Mg4InFeO7 (P63/mmc)

The starting structure is that of Zn4InGaO7 (P63/mmc), with Ga replaced by Fe, and Zn replaced by Mg.

VASP relaxed the atoms and the lattice in PBE+U, with PBE PAW potentials (O, Mg, Fe_pv, In_d), a 520 eV cutoff, Gaussian smearing of 0.05 eV, U = 5.3 eV on Fe d and 8×8×1 k-points along the computed cell's own vectors. r2SCAN was run once at that geometry, with no U, from the same starting spins. The spins are collinear and spin–orbit coupling is left out, so no moment has an orbital part. An atom's moment is the part within a sphere round it, so the atoms' moments needn't add up to the cell's. In a test, such moments on V to Ni lay typically 0.2 to 0.4 μB from measured ordered moments. In a test, a search of spin orders like the one below ended with antiparallel spins for three in four known antiferromagnets, and with parallel ones for seven in eight ferromagnets.

Computing times, on virtual CPUs of a shared Intel Xeon server
Method | k-points | Work | Runs | Total CPU time
PBE+U (VASP) | 8×8×1 | 1 cell of 26 atoms, relaxed | 3 | 44 min
r2SCAN (VASP) | 8×8×1 | 1 cell of 26 atoms, fixed geometry | 1 | 56 min
A total includes any relaxation, mostly from another method's geometry, and further runs for band edges, spin states, other properties or references, whose cells and meshes can differ.

The PBE+U formation energy is against the pure elements, each relaxed by the same method but with no U on Fe. It includes the fitted corrections of Wang et al. (2021) that the Materials Project uses: −0.687 eV for each O and −2.256 eV for each Fe. In a test on known compounds, such values lay typically 0.05 eV per atom from measured enthalpies, and over 0.18 in one case of ten. It doesn't show whether the crystal is stable against other compounds.

The crystal is hexagonal, P63/mmc (No. 194), with a = 3.359 Å, c = 32.752 Å. These and the sites are of the conventional cell, and the computed one has 26 atoms.

Element | Site | Position | Spin moment in PBE+U (μB) | Spin moment in r2SCAN (μB)
O | 4f | 2/3, 1/3, 0.0335 | 0.00 | 0.00
O | 4e | 0, 0, 0.1123 | 0.01 | 0.01
O | 4f | 2/3, 1/3, 0.1887 | 0.11 | 0.14
O | 2b | 0, 0, 1/4 | 0.27 | 0.36
Mg | 4f | 2/3, 1/3, 0.0939 | 0.00 | 0.00
Mg | 4e | 0, 0, 0.1726 | 0.00 | 0.00
Fe | 2d | 2/3, 1/3, 1/4 | 4.32 | 4.13
In | 2a | 0, 0, 0 | 0.00 | 0.00

Net spin moment of the 26-atom cell: PBE+U gives 10.00 μB, r2SCAN gives 9.98 μB
Formation energy: PBE+U gives −2.557 eV/atom
Volume: PBE+U gives 12.31 Å³ per atom

In PBE+U the state given has parallel spins, and a gap at the computed k-points. Its spins started with sizes of 5 μB on Fe. The crystal was first relaxed from a start with parallel spins, and one other pattern of signs was then tried at that geometry. The first state is the one given. The other had antiparallel spins that cancel, and lay within 1 meV per atom of Fe of it, above or below. So small a difference leaves the true order open. The relaxation kept the symmetry of the atoms and their starting spins. Any distortions of under 0.02 Å were then averaged out.